Relaxed structures: TiSn4S10

The amount of Cl in a sheet of TiSn4S10 was varied, by putting it in place of one S atom (site 1 of 5) in cells of 30 and 15 atoms. In each cell the atoms and the in-plane lattice relaxed.

A sheet of TiSn4S10, relaxed in PBEsol (VASP):
15
Lattice="15.7604 0.0015 0 -0.4097 3.5687 0 0 0 15.9736" pbc="T T F"
S 4.093 0.47 6.538
S 10.39 1.193 6.482
S 7.033 2.615 6.51
S 13.386 3.345 6.525
S 0.715 1.89 6.602
Ti 0 0 7.987
Sn 6.206 0.713 8.009
Sn 12.501 1.435 7.953
Sn 2.85 2.135 8.021
Sn 9.145 2.858 7.965
S 1.964 0.226 9.449
S 14.636 1.68 9.372
S 11.258 3.1 9.436
S 8.318 0.955 9.463
S 4.961 2.377 9.492

A sheet of TiSn4S10, relaxed in r2SCAN (VASP):
15
Lattice="15.8668 0.0001 0 -0.4128 3.5956 0 0 0 15.9736" pbc="T T F"
S 4.13 0.474 6.543
S 10.458 1.201 6.499
S 7.083 2.635 6.523
S 13.457 3.366 6.54
S 0.737 1.906 6.606
Ti 0 0 7.987
Sn 6.25 0.718 8.005
Sn 12.577 1.444 7.962
Sn 2.877 2.152 8.012
Sn 9.204 2.878 7.969
S 1.997 0.229 9.433
S 14.716 1.69 9.367
S 11.324 3.122 9.43
S 8.371 0.961 9.451
S 4.996 2.395 9.474

Cl substituting for S (site 1 of 5) in a sheet of TiSn4S10, 5% Cl, spin-polarized, relaxed in PBEsol (VASP):
30
Lattice="15.9318 0.0019 0 -0.8282 7.1367 0 0 0 15.9736" pbc="T T F"
S 10.065 4.763 6.438
S 4.164 0.521 6.506
S 10.512 1.2 6.468
S 7.122 2.615 6.478
S 3.762 4.015 6.507
S 6.706 6.188 6.462
Cl 0.713 1.893 6.613
S 13.582 3.358 6.586
S 13.173 6.907 6.587
S 0.269 5.456 6.683
Sn 9.238 2.852 7.933
Sn 12.152 4.992 7.918
Sn 8.826 6.43 7.928
Sn 6.301 0.707 7.968
Sn 12.624 1.43 7.984
Sn 5.888 4.293 7.966
Sn 2.485 5.71 7.957
Sn 3.014 2.155 8.076
Ti 15.442 3.657 8.133
Ti 15.05 7.026 8.138
S 1.979 0.257 9.384
S 8.4 0.949 9.427
S 14.783 1.678 9.381
S 11.319 3.101 9.431
S 1.572 3.77 9.383
S 7.987 4.526 9.42
S 4.617 5.942 9.437
S 10.911 6.634 9.431
S 5.087 2.382 9.496
S 14.327 5.238 9.484

Cl substituting for S (site 1 of 5) in a sheet of TiSn4S10, 5% Cl, spin-polarized, relaxed in r2SCAN (VASP):
30
Lattice="16.0162 0.0046 0 -0.8313 7.19 0 0 0 15.9736" pbc="T T F"
S 4.19 0.525 6.522
S 10.562 1.209 6.497
S 7.163 2.638 6.503
S 3.787 4.049 6.521
S 10.117 4.801 6.473
S 6.745 6.238 6.488
Cl 0.742 1.916 6.574
S 13.615 3.384 6.587
S 13.209 6.954 6.59
S 0.305 5.503 6.655
Sn 12.216 5.032 7.943
Sn 8.874 6.481 7.948
Sn 6.335 0.716 7.975
Sn 12.69 1.444 7.996
Sn 9.288 2.876 7.953
Sn 5.921 4.329 7.973
Sn 2.503 5.755 7.959
Sn 3.034 2.174 8.079
Ti 15.531 3.669 8.083
Ti 15.133 7.069 8.097
S 1.998 0.26 9.367
S 8.441 0.959 9.429
S 14.853 1.69 9.359
S 11.38 3.123 9.437
S 1.591 3.801 9.366
S 8.026 4.562 9.422
S 4.641 5.99 9.431
S 10.969 6.694 9.436
S 5.11 2.403 9.489
S 14.405 5.274 9.453

Cl substituting for S (site 1 of 5) in a sheet of TiSn4S10, 10% Cl, relaxed in PBEsol (VASP):
15
Lattice="16.0812 0.0385 0 -0.4097 3.5686 0 0 0 15.9736" pbc="T T F"
S 4.275 0.491 6.463
S 10.609 1.218 6.468
S 7.232 2.638 6.451
Cl 0.624 1.879 6.648
S 13.707 3.381 6.635
Sn 6.408 0.736 7.935
Sn 9.348 2.881 7.94
Sn 12.696 1.458 7.985
Sn 3.078 2.161 7.994
Ti 15.558 3.594 8.215
S 1.952 0.224 9.275
S 8.476 0.973 9.417
S 5.154 2.4 9.441
S 14.858 1.706 9.474
S 11.395 3.116 9.46

Cl substituting for S (site 1 of 5) in a sheet of TiSn4S10, 10% Cl, relaxed in r2SCAN (VASP):
15
Lattice="16.1592 0.0344 0 -0.4127 3.5943 0 0 0 15.9736" pbc="T T F"
S 4.289 0.492 6.488
S 10.651 1.223 6.491
S 7.261 2.654 6.477
Cl 0.663 1.897 6.608
S 13.744 3.399 6.63
Sn 6.437 0.739 7.948
Sn 12.758 1.465 7.991
Sn 3.092 2.176 8.01
Sn 9.393 2.899 7.953
Ti 15.637 3.616 8.175
S 1.973 0.226 9.269
S 8.516 0.978 9.416
S 14.926 1.714 9.448
S 5.176 2.415 9.443
S 11.454 3.136 9.455
